Tetragonal ScTiCu4Al2 from first principles

The starting structure is a calculated one from the Open Quantum Materials Database.

Structure relaxed by r2SCAN in our DFT code. Also run on that structure: the hybrid HSE06 (our DFT code). Relaxed separately: PBEsol (our DFT code) and the machine-learned potential MACE-MPA-0.

Computing times, on virtual CPUs of a shared AMD EPYC server
Method | k-points | One run
r2SCAN (our DFT code) | 7×7×7 | 1.9 min on 1 CPU
r2SCAN (VASP) | 7×7×7 | not given
PBEsol (our DFT code) | 7×7×7 | 70 s on 1 CPU
r2SCAN (our DFT code, second run) | 7×7×7 | 89 s on 1 CPU
HSE06 (our DFT code) | 7×7×7 | 77 s on 16 CPUs
MACE-MPA-0 | n/a | under 1 s on 1 CPU
PBEsol+DMFT (w2dynamics) | 6×6×6 | not given
One run is the wall time to compute the 16-atom cell from scratch, at fixed geometry with those k-points, plus any analysis of its bands, orbitals and charges, which differs between methods. DMFT's k-points and times are for primitive cells, which can have fewer atoms, and one run covers its bands and all the iterations of its loop.

HSE06 tends to make a metal's bands too wide and its moments too large, so a GGA is often nearer to measurement. The density of states is a broadened average over interpolated bands, and can be 20% or more from the value at the Fermi level itself.

Tetragonal, I41/amd (No. 141, origin choice 1), with a = 6.077 Å, c = 12.096 Å
Al 8e (0, 0, 0.2530)
Sc 4b (0, 0, 1/2)
Ti 4a (0, 0, 0)
Cu 16f (0.235, 1/4, 0.1250)

Property | r2SCAN | HSE06 | PBEsol | MACE-MPA-0
Formation energy (eV/atom) | −0.405 | n/a | −0.389 | −0.372
Volume per atom (Å³) | 13.96 | n/a | 13.77 | 14.32
Bulk modulus (GPa) | n/a | n/a | 133 | 121
Density of states within 0.4 eV of E_F (states/eV per atom) | 0.30 | 0.23 | 0.32 | n/a
Shear modulus (GPa) | n/a | n/a | 62 | 61
Debye temperature from elasticity (K) | n/a | n/a | 443 | 444
Highest phonon at Γ (cm⁻¹) | n/a | n/a | 318 | 304

It has no band gap in r2SCAN. It has none in HSE06 either. Dynamical mean-field theory (PBEsol+DMFT in w2dynamics; U = 3.7 eV and J = 0.57 eV on Ti d) describes the paramagnet at 600 K. Such results depend on U and J. The paramagnet is a Fermi liquid. It has a mass enhancement of 1.1 and no large unscreened d moment.

At 0 K, PBEsol finds no imaginary vibration at the zone centre.